Computed properties of Cu3Sc3SiSe8 (P-4)

This crystal was derived from Cu3Ga3SiSe8 (P-4) by replacing Ga by Sc.

Our DFT code relaxed the cell in HSE06, with our DFT code's soft PAW datasets, plane waves to 420 eV, Gaussian smearing of 0.02 eV, and energies, forces and stresses corrected to twice the k-points along each axis by r2SCAN's change. That geometry also served for G0W0@r2SCAN (VASP). A copy was also relaxed with r2SCAN (our DFT code).

Computing times, on virtual CPUs of a shared AMD EPYC server
Method | k-points | One run
HSE06 (our DFT code) | 3×3×2 | 80 s on 2 CPUs
r2SCAN (our DFT code) | 5×5×3 | 1.8 min on 1 CPU
r2SCAN+SOC (our DFT code) | 5×5×3 | 86 s on 4 CPUs
RS-DDH (our DFT code) | 3×3×2 | 67 s on 2 CPUs
G0W0@r2SCAN (VASP) | 3×3×1 | not given
evGW@r2SCAN (VASP) | 2×2×1 | not given
One run is the wall time to compute the 15-atom cell from scratch, at fixed geometry with those k-points, plus any analysis of its bands, orbitals and charges, which differs between methods. One run of RS-DDH (our DFT code) leaves out the run for its permittivity. Semilocal runs correct the energies, forces and stresses of HSE06 (our DFT code) for a coarse k-mesh, and a single run's time leaves them out.

The G0W0@r2SCAN gap is rough, as its basis and k-mesh aren't fully converged. The HSE06 k-mesh is coarse, which can put its gap about 0.05 eV off.

The crystal is tetragonal (P-4). Its primitive cell in POSCAR format:
Cu3Sc3SiSe8
1.0
5.8116 0 0
0 5.8116 0
0 0 11.1387
Si Cu Sc Se
1 3 3 8
Direct
0 0 0.5
0 0 0
0 0.5 0.2628
0.5 0 0.7372
0.5 0.5 0
0 0.5 0.7353
0.5 0 0.2647
0.2274 0.249 0.3948
0.249 0.7726 0.6052
0.7726 0.751 0.3948
0.751 0.2274 0.6052
0.2378 0.7491 0.1324
0.7491 0.7622 0.8676
0.7622 0.2509 0.1324
0.2509 0.2378 0.8676

Property | Method and value
Band gap (eV) | HSE06 gives 2.28, G0W0@r2SCAN gives 2.02, r2SCAN gives 1.37
Formation energy (eV/atom) | HSE06 gives −1.039, r2SCAN gives −1.006
Volume per atom (Å³) | HSE06 gives 25.08, r2SCAN gives 24.63
Harmonic-mean electron mass (m_e) | r2SCAN gives 0.639

In HSE06 the gap is indirect. evGW@r2SCAN tends to overestimate gaps. The self-consistent evGW@r2SCAN in the program VASP gives a band gap of 2.58 eV.

At 0 K, HSE06 finds no imaginary vibration at the zone centre.